Computed properties of MoAsP (Pmc21)

MoAsP was derived from MoAs2 (C2) by relaxing it anew from a structure of space group Cmc21, then making a 1 + 1 superlattice of As and P (100) planes.

How was it computed?
Structure relaxed by r2SCAN in our DFT code. Relaxed separately: the hybrid HSE06 (our DFT code), PBEsol (VASP) and the machine-learned potential PET-OMAD-S.

Computing times, on virtual CPUs of a shared AMD EPYC server
Method | k-points | One run
r2SCAN (our DFT code) | 10×6×3 | 2.4 min on 1 CPU
r2SCAN (VASP) | 10×6×3 | not given
PBEsol (VASP) | 10×6×3 | not given
OFR2 (VASP) | 10×6×3 | not given
r2SCAN+D3(BJ) (our DFT code) | 10×6×3 | 1.7 min on 1 CPU
HSE06 (our DFT code) | 10×6×3 | 2.5 min on 6 CPUs
PET-OMAD-S | n/a | under 1 s on 1 CPU
One run is the wall time to compute the 12-atom cell from scratch, at fixed geometry with those k-points, plus any analysis of its bands, orbitals and charges, which differs between methods.

The formation energy's elemental references include orthorhombic P. HSE06 tends to make a metal's bands too wide and its moments too large, so a GGA is often nearer to measurement. The density of states is a broadened average over interpolated bands, and can be 20% or more from the value at the Fermi level itself.

What does the calculation predict?
Property | r2SCAN | HSE06 | PBEsol | PET-OMAD-S
Formation energy (eV/atom) | −0.376 | −0.431 | −0.418 | −0.424
Volume per atom (Å³) | 15.91 | 15.53 | 15.54 | 15.52
Bulk modulus (GPa) | n/a | n/a | n/a | 163
Density of states within 0.4 eV of E_F (states/eV per atom) | 0.20 | 0.14 | 0.22 | n/a

It has no band gap in r2SCAN, and the states at the Fermi level are mainly Mo d. It has none in HSE06 either.

What is known of its stability?
At 0 K, PET-OMAD-S finds no imaginary vibration in a supercell of 48 atoms.

Where are the atoms?
The crystal is orthorhombic (Pmc21). Its primitive cell in extended XYZ format, in Å:
12
Lattice="0 0 -3.218 0 -5.1612 0 -11.4976 0 0" pbc="T T T"
P -3.519 -3.586 0
P -7.979 -1.006 0
P -4.984 -1.942 0
P -6.513 -4.523 0
As -9.079 -3.669 -1.609
As -2.418 -1.089 -1.609
As -10.72 -1.974 -1.609
As -0.778 -4.555 -1.609
Mo -1.149 -2.617 0
Mo -6.766 -2.556 -1.609
Mo -10.349 -0.036 0
Mo -4.732 -5.136 -1.609